Relaxed structures: Ge2BiInTe5

In Ge2BiInTe5, one In atom in 4 was replaced by Al, Ga or Sn. All runs used one cell of 36 atoms, in which the atoms and the lattice relaxed.

Al substituting for In in Ge2BiInTe5 (P3m1), 1 in 4, relaxed in r2SCAN+rVV10:
{"group": "P3m1", "cell": {"a": 8.428, "c": 17.554}, "sites": [["Al", "1a", 0, 0, 0.1137], ["Bi", "1c", "2/3", "1/3", 0.8864], ["Bi", "3d", 0.1661, 0.3322, 0.891], ["Ge", "1b", "1/3", "2/3", 0.3319], ["Ge", "1b", "1/3", "2/3", 0.6608], ["Ge", "3d", 0.3322, 0.1661, 0.3329], ["Ge", "3d", 0.3337, 0.1669, 0.6619], ["In", "3d", 0.0002, 0.5001, 0.1204], ["Te", "1a", 0, 0, 0.4135], ["Te", "1a", 0, 0, 0.7856], ["Te", "1b", "1/3", "2/3", 0.0107], ["Te", "1c", "2/3", "1/3", 0.2094], ["Te", "1c", "2/3", "1/3", 0.5818], ["Te", "3d", 0.003, 0.5015, 0.4122], ["Te", "3d", 0.1565, 0.3129, 0.2025], ["Te", "3d", 0.1668, 0.3335, 0.582], ["Te", "3d", 0.3227, 0.1613, 0.0135], ["Te", "3d", 0.5002, 0.0003, 0.7858]]}

Al substituting for In in Ge2BiInTe5 (P3m1), 1 in 4, relaxed in rVV10:
{"group": "P3m1", "cell": {"a": 8.638, "c": 17.694}, "sites": [["Al", "1a", 0, 0, 0.1156], ["Bi", "1c", "2/3", "1/3", 0.8874], ["Bi", "3d", 0.1661, 0.3321, 0.8904], ["Ge", "1b", "1/3", "2/3", 0.3354], ["Ge", "1b", "1/3", "2/3", 0.6568], ["Ge", "3d", 0.3321, 0.166, 0.337], ["Ge", "3d", 0.3339, 0.1669, 0.6574], ["In", "3d", 0.5001, 0.0002, 0.1215], ["Te", "1a", 0, 0, 0.4182], ["Te", "1a", 0, 0, 0.7847], ["Te", "1b", "1/3", "2/3", 0.009], ["Te", "1c", "2/3", "1/3", 0.2116], ["Te", "1c", "2/3", "1/3", 0.5766], ["Te", "3d", 0.0038, 0.5019, 0.4166], ["Te", "3d", 0.1555, 0.311, 0.204], ["Te", "3d", 0.1669, 0.3339, 0.577], ["Te", "3d", 0.3212, 0.1606, 0.0122], ["Te", "3d", 0.5008, 0.0016, 0.7855]]}

Ga substituting for In in Ge2BiInTe5 (P3m1), 1 in 4, relaxed in r2SCAN+rVV10:
{"group": "P3m1", "cell": {"a": 8.423, "c": 17.537}, "sites": [["Bi", "1c", "2/3", "1/3", 0.9014], ["Bi", "3d", 0.1672, 0.3344, 0.8861], ["Ga", "1a", 0, 0, 0.1274], ["Ge", "1b", "1/3", "2/3", 0.331], ["Ge", "1b", "1/3", "2/3", 0.6644], ["Ge", "3d", 0.3334, 0.1667, 0.3328], ["Ge", "3d", 0.3338, 0.1669, 0.6601], ["In", "3d", 0.5006, 0.0012, 0.1175], ["Te", "1a", 0, 0, 0.4131], ["Te", "1a", 0, 0, 0.7827], ["Te", "1b", "1/3", "2/3", 0.0101], ["Te", "1c", "2/3", "1/3", 0.2084], ["Te", "1c", "2/3", "1/3", 0.5799], ["Te", "3d", 0.0011, 0.5005, 0.4125], ["Te", "3d", 0.1635, 0.327, 0.206], ["Te", "3d", 0.1673, 0.3346, 0.5816], ["Te", "3d", 0.3277, 0.1638, 0.0117], ["Te", "3d", 0.5028, 0.0055, 0.7855]]}

Ga substituting for In in Ge2BiInTe5 (P3m1), 1 in 4, relaxed in rVV10:
{"group": "P3m1", "cell": {"a": 8.64, "c": 17.692}, "sites": [["Bi", "1c", "2/3", "1/3", 0.8989], ["Bi", "3d", 0.1671, 0.3342, 0.8863], ["Ga", "1a", 0, 0, 0.1282], ["Ge", "1b", "1/3", "2/3", 0.3351], ["Ge", "1b", "1/3", "2/3", 0.6594], ["Ge", "3d", 0.3337, 0.1669, 0.3373], ["Ge", "3d", 0.334, 0.167, 0.6561], ["In", "3d", 0.5003, 0.0006, 0.1189], ["Te", "1a", 0, 0, 0.4177], ["Te", "1a", 0, 0, 0.7827], ["Te", "1b", "1/3", "2/3", 0.0084], ["Te", "1c", "2/3", "1/3", 0.2097], ["Te", "1c", "2/3", "1/3", 0.5752], ["Te", "3d", 0.0008, 0.5004, 0.4172], ["Te", "3d", 0.1643, 0.3286, 0.2081], ["Te", "3d", 0.1672, 0.3343, 0.5767], ["Te", "3d", 0.3294, 0.1647, 0.0095], ["Te", "3d", 0.5022, 0.0044, 0.7847]]}

Sn substituting for In in Ge2BiInTe5 (P3m1), 1 in 4, relaxed in r2SCAN+rVV10:
{"group": "P3m1", "cell": {"a": 8.455, "c": 17.622}, "sites": [["Bi", "1c", "2/3", "1/3", 0.8982], ["Bi", "3d", 0.1678, 0.3356, 0.8847], ["Ge", "1b", "1/3", "2/3", 0.3346], ["Ge", "1b", "1/3", "2/3", 0.6642], ["Ge", "3d", 0.3344, 0.1672, 0.6598], ["Ge", "3d", 0.3349, 0.1674, 0.3346], ["In", "3d", 0.0007, 0.5004, 0.1181], ["Sn", "1a", 0, 0, 0.121], ["Te", "1a", 0, 0, 0.413], ["Te", "1a", 0, 0, 0.7833], ["Te", "1b", "1/3", "2/3", 0.0109], ["Te", "1c", "2/3", "1/3", 0.207], ["Te", "1c", "2/3", "1/3", 0.5802], ["Te", "3d", 0.1669, 0.3339, 0.5821], ["Te", "3d", 0.1688, 0.3375, 0.2106], ["Te", "3d", 0.3386, 0.1693, 0.0077], ["Te", "3d", 0.5006, 0.0013, 0.4144], ["Te", "3d", 0.5016, 0.0031, 0.7838]]}

Sn substituting for In in Ge2BiInTe5 (P3m1), 1 in 4, relaxed in rVV10:
{"group": "P3m1", "cell": {"a": 8.67, "c": 17.77}, "sites": [["Bi", "1c", "2/3", "1/3", 0.8935], ["Bi", "3d", 0.1673, 0.3346, 0.8857], ["Ge", "1b", "1/3", "2/3", 0.3385], ["Ge", "1b", "1/3", "2/3", 0.6588], ["Ge", "3d", 0.3345, 0.1673, 0.3392], ["Ge", "3d", 0.3347, 0.1673, 0.656], ["In", "3d", 0.0016, 0.5008, 0.1202], ["Sn", "1a", 0, 0, 0.1196], ["Te", "1a", 0, 0, 0.4183], ["Te", "1a", 0, 0, 0.7833], ["Te", "1b", "1/3", "2/3", 0.009], ["Te", "1c", "2/3", "1/3", 0.209], ["Te", "1c", "2/3", "1/3", 0.5756], ["Te", "3d", 0.1668, 0.3336, 0.5772], ["Te", "3d", 0.1679, 0.3358, 0.2123], ["Te", "3d", 0.3403, 0.1701, 0.0054], ["Te", "3d", 0.5003, 0.0006, 0.4191], ["Te", "3d", 0.5005, 0.001, 0.7831]]}
